InSeS (C2/m)

This crystal was built from BSeS (P-1) by replacing B by In.

How was it computed?
The geometry is from r2SCAN+D3(BJ) (our DFT code, 500 eV cutoff) under symmetry constraints. Values from the hybrid HSE06+D3 (VASP) and rVV10 (our DFT code) follow a separate relaxation.

Computing times, on virtual CPUs of a shared AMD EPYC server
Method | k-points | One run
r2SCAN+D3(BJ) (our DFT code) | 6×4×4 | 44 s on 1 CPU
r2SCAN+D3(BJ) (VASP) | 6×4×4 | not given
rVV10 (our DFT code) | 6×4×4 | 33 s on 1 CPU
r2SCAN (VASP) | 6×4×4 | not given
HSE06+D3 (VASP) | 4×3×3 | not given
DD-RSH-CAM (VASP) | 3×2×2 | not given
RPA@r2SCAN (VASP) | n/a | not given
One run is the wall time to compute the 6-atom cell from scratch, at fixed geometry with those k-points, plus any analysis of its bands, orbitals and charges, which differs between methods. One run of DD-RSH-CAM (VASP) leaves out the run for its permittivity. Semilocal runs correct the energies, forces and stresses of HSE06+D3 (VASP) for a coarse k-mesh, and a single run's time leaves them out. The RPA's time for a cell covers about twenty starts of its program, on the primitive cell and several k-meshes, which count as one run.

An atom moved by 0.9 Å as the cell relaxed, so its bonds may not be those that it was built with. The cell's proportions changed by 86% as it relaxed. The formation energy's elemental references include the S8 molecule. HSE06+D3 (VASP): In tests on layered crystals, this functional mostly had a layer's own lattice within 1%, but put the layers 2 to 3% too far apart. The HSE06+D3 k-mesh is coarse, which can put its gap about 0.1 eV off.

What does the calculation predict?
Band gap (eV): r2SCAN+D3(BJ) gives 0.91, HSE06+D3 gives 1.37, rVV10 gives 0.42
Formation energy (eV/atom): r2SCAN+D3(BJ) gives −0.651, rVV10 gives −0.490
Volume per atom (Å³): r2SCAN+D3(BJ) gives 23.27, HSE06+D3 gives 23.19, rVV10 gives 24.48
Bulk modulus (GPa): r2SCAN+D3(BJ) gives 49, HSE06+D3 gives 46, rVV10 gives 45
Harmonic-mean electron mass (m_e): rVV10 gives 0.221
Harmonic-mean hole mass (m_e): r2SCAN+D3(BJ) gives 0.48, rVV10 gives 0.41

In r2SCAN+D3(BJ) the gap is direct; the valence edge is mainly Se p; the conduction edge is mainly In s and S p. VdW-DF2 in the program VASP disagrees on the volume per atom, giving 26.69 Å³. The cohesive energies that follow leave out zero-point motion and spin-orbit coupling. Auxiliary-field quantum Monte Carlo (AFQMC, in our DFT code with VASP) gives a cohesive energy of 3.33 ± 0.11 eV/atom at the r2SCAN+D3(BJ) geometry, while PBEsol gives 3.49, r2SCAN gives 3.22, Hartree-Fock gives 1.62 and the RPA on Hartree-Fock's orbitals gives 2.88.

What is known of its stability?
At 0 K, rVV10 finds no imaginary vibration at the zone centre. The RPA's numerical error is about 5 meV per atom in a crystal with a clear gap and 15 in one without, or at times three times that, so it doesn't resolve smaller differences. In RPA@r2SCAN (VASP), at the r2SCAN+D3(BJ) geometry, this crystal's formation energy from the elements is −0.631 eV/atom.

Where are the atoms?
{"space_group": "C2/m (No. 12)", "abc_angstrom": [13.704, 3.844, 5.334], "angles": [90, 96.4, 90], "sites": [["In", "4i", 0.1733, 0, 0.2232], ["S", "4i", 0.1962, 0, 0.7337], ["Se", "4i", 0.5288, 0, 0.2169]]}